Relaxed structures: MgBeSe2

Films of MgBeSe2 with (11-20) faces were cut to different thicknesses. Each has the bulk's composition, and bare surfaces. The in-plane lattice was held at the bulk's, and all atoms relaxed.

MgBeSe2 (P3m1), relaxed in r2SCAN (VASP):
{"group": "P3m1", "cell": {"a": 3.904, "c": 6.543}, "sites": [["Be", "1c", "2/3", "1/3", 0.0071], ["Mg", "1a", 0, 0, 0.5073], ["Se", "1a", 0, 0, 0.9], ["Se", "1c", "2/3", "1/3", 0.3462]]}

The (11-20) surface of MgBeSe2 (P3m1), 5.8 Å film, relaxed in r2SCAN (VASP):
12
Lattice="6.5429 0 0 0 6.7626 0 0 0 16.8792" pbc="T T F"
Se 4.362 5.767 6.236
Se 0.654 3.349 6.532
Mg 3.148 3.643 6.649
Be 6.319 5.289 6.976
Be 0.028 2.322 8.44
Se 4.289 2.283 8.44
Se 0.724 6.719 8.44
Mg 3.406 6.68 8.44
Be 6.319 5.289 9.904
Mg 3.148 3.643 10.23
Se 0.654 3.349 10.347
Se 4.362 5.767 10.643

The (11-20) surface of MgBeSe2 (P3m1), 5.8 Å film, relaxed in PBEsol (VASP):
12
Lattice="6.5463 0 0 0 6.7182 0 0 0 16.8792" pbc="T T F"
Se 4.376 5.744 6.223
Se 0.64 3.315 6.531
Mg 3.139 3.629 6.665
Be 6.314 5.247 7
Be 0.04 2.299 8.44
Se 4.313 2.267 8.44
Mg 3.418 6.623 8.44
Se 0.723 6.686 8.44
Be 6.314 5.247 9.879
Mg 3.139 3.629 10.214
Se 0.64 3.315 10.348
Se 4.376 5.744 10.656

The (11-20) surface of MgBeSe2 (P3m1), 7.8 Å film, relaxed in r2SCAN (VASP):
16
Lattice="6.5429 0 0 0 6.7626 0 0 0 18.8188" pbc="T T F"
Se 4.37 5.738 6.131
Se 0.661 3.377 6.627
Mg 3.151 3.664 6.728
Be 6.274 5.303 7.031
Mg 3.32 6.716 8.223
Be 0.006 2.263 8.442
Se 0.697 6.74 8.43
Se 4.283 2.266 8.466
Se 0.697 3.359 10.389
Be 0.006 5.645 10.377
Se 4.283 5.647 10.353
Mg 3.32 3.335 10.596
Be 6.274 1.921 11.788
Mg 3.151 0.283 12.091
Se 0.661 6.758 12.192
Se 4.37 2.357 12.687

The (11-20) surface of MgBeSe2 (P3m1), 7.8 Å film, relaxed in PBEsol (VASP):
16
Lattice="6.5463 0 0 0 6.7182 0 0 0 18.8188" pbc="T T F"
Se 4.383 5.709 6.116
Se 0.645 3.341 6.636
Mg 3.142 3.654 6.761
Be 6.263 5.26 7.06
Mg 3.322 6.669 8.213
Se 0.694 6.701 8.439
Be 0.016 2.244 8.46
Se 4.307 2.251 8.482
Se 4.307 5.611 10.337
Se 0.694 3.342 10.38
Be 0.016 5.604 10.359
Mg 3.322 3.31 10.606
Be 6.263 1.901 11.759
Mg 3.142 0.294 12.057
Se 0.645 6.701 12.183
Se 4.383 2.35 12.703

The (11-20) surface of MgBeSe2 (P3m1), 9.7 Å film, relaxed in r2SCAN (VASP):
20
Lattice="6.5429 0 0 0 6.7626 0 0 0 20.7584" pbc="T T F"
Se 4.382 5.767 6.14
Se 0.67 3.397 6.64
Mg 3.16 3.675 6.634
Be 6.273 5.313 7.059
Se 4.282 2.248 8.34
Mg 3.307 6.7 8.252
Be 6.534 2.274 8.458
Se 0.685 6.747 8.488
Se 0.656 3.348 10.379
Mg 3.248 3.323 10.379
Se 4.255 5.645 10.379
Be 6.512 5.611 10.379
Be 6.534 2.274 12.3
Se 0.685 6.747 12.27
Se 4.282 2.248 12.419
Mg 3.307 6.7 12.507
Be 6.273 5.313 13.7
Se 0.67 3.397 14.119
Mg 3.16 3.675 14.124
Se 4.382 5.767 14.619

The (11-20) surface of MgBeSe2 (P3m1), 9.7 Å film, relaxed in PBEsol (VASP):
20
Lattice="6.5463 0 0 0 6.7182 0 0 0 20.7584" pbc="T T F"
Se 4.396 5.744 6.134
Se 0.656 3.365 6.655
Mg 3.154 3.665 6.661
Be 6.261 5.273 7.098
Se 4.307 2.232 8.346
Mg 3.305 6.648 8.254
Be 0 2.253 8.476
Se 0.679 6.709 8.507
Se 0.649 3.329 10.379
Mg 3.243 3.293 10.379
Se 4.275 5.608 10.379
Be 6.522 5.57 10.379
Be 0 2.253 12.282
Se 0.679 6.709 12.252
Se 4.307 2.232 12.413
Mg 3.305 6.648 12.504
Be 6.261 5.273 13.661
Se 0.656 3.365 14.103
Mg 3.154 3.665 14.097
Se 4.396 5.744 14.624

The (11-20) surface of MgBeSe2 (P3m1), 11.6 Å film, relaxed in r2SCAN (VASP):
24
Lattice="6.5429 0 0 0 6.7626 0 0 0 22.6981" pbc="T T F"
Se 4.402 5.767 6.093
Mg 3.18 3.688 6.647
Se 0.688 3.413 6.692
Be 6.273 5.33 7.066
Mg 3.296 6.717 8.177
Se 4.283 2.25 8.353
Be 6.533 2.27 8.493
Se 0.686 6.758 8.498
Se 4.249 5.623 10.27
Mg 3.233 3.321 10.396
Se 0.643 3.352 10.434
Be 6.491 5.613 10.399
Be 6.491 2.231 12.299
Se 0.643 6.733 12.264
Mg 3.233 6.702 12.302
Se 4.249 2.242 12.428
Se 0.686 3.376 14.2
Be 6.533 5.652 14.205
Se 4.283 5.631 14.345
Mg 3.296 3.336 14.521
Be 6.273 1.949 15.632
Se 0.688 0.031 16.006
Mg 3.18 0.306 16.052
Se 4.402 2.385 16.606

The (11-20) surface of MgBeSe2 (P3m1), 11.6 Å film, relaxed in PBEsol (VASP):
24
Lattice="6.5463 0 0 0 6.7182 0 0 0 22.6981" pbc="T T F"
Se 4.417 5.743 6.085
Se 0.677 3.383 6.721
Mg 3.179 3.678 6.682
Be 6.259 5.292 7.11
Mg 3.291 6.668 8.174
Se 4.308 2.232 8.369
Se 0.68 0.002 8.523
Be 6.546 2.253 8.523
Se 4.266 5.584 10.263
Se 0.633 3.333 10.445
Mg 3.225 3.289 10.404
Be 6.498 5.571 10.398
Be 6.498 2.212 12.3
Mg 3.225 6.649 12.294
Se 0.633 6.692 12.254
Se 4.266 2.225 12.435
Se 0.68 3.361 14.175
Be 6.546 5.612 14.175
Se 4.308 5.591 14.329
Mg 3.291 3.309 14.524
Be 6.259 1.933 15.588
Se 0.677 0.024 15.977
Mg 3.179 0.318 16.016
Se 4.417 2.384 16.613
